Computed properties of HfPt3Se8 (P2/m)

The starting structure is that of PtSe2 (P-3m1), with 1/4 of the Pt replaced by Hf in one ordered arrangement.

Method
PBE+D3(BJ): plane-wave DFT (VASP), gave the structure

Computing times, on virtual CPUs of a shared server
Method | k-points | One run
PBE+D3(BJ) (VASP) | 4×8×4 | 3.4 min on 2 CPUs
One run is the wall time to compute the 12-atom cell from scratch, at fixed geometry with those k-points, plus any analysis of its bands, orbitals and charges, which differs between methods.

The density of states is a broadened average over interpolated bands, and can be 20% or more from the value at the Fermi level itself.

Properties
Method | Formation energy (eV/atom) | Volume per atom (Å³) | Density of states within 0.4 eV of E_F (states/eV per atom)
PBE+D3(BJ) | −0.566 | 21.48 | 0.21

It has no band gap in PBE+D3(BJ), and the states at the Fermi level are mainly Se p and Pt d.

Structure
{"space_group": "P2/m (No. 10)", "abc_angstrom": [8.123, 3.747, 8.544], "angles": [90, 97.52, 90], "sites": [["Se", "2m", 0.7104, 0, 0.032], ["Se", "2n", 0.0244, 0.5, 0.1952], ["Se", "2n", 0.4447, 0.5, 0.2835], ["Se", "2m", 0.2333, 0, 0.5543], ["Hf", "1f", 0, 0.5, 0.5], ["Pt", "2m", 0.2362, 0, 0.2519], ["Pt", "1e", 0.5, 0.5, 0]]}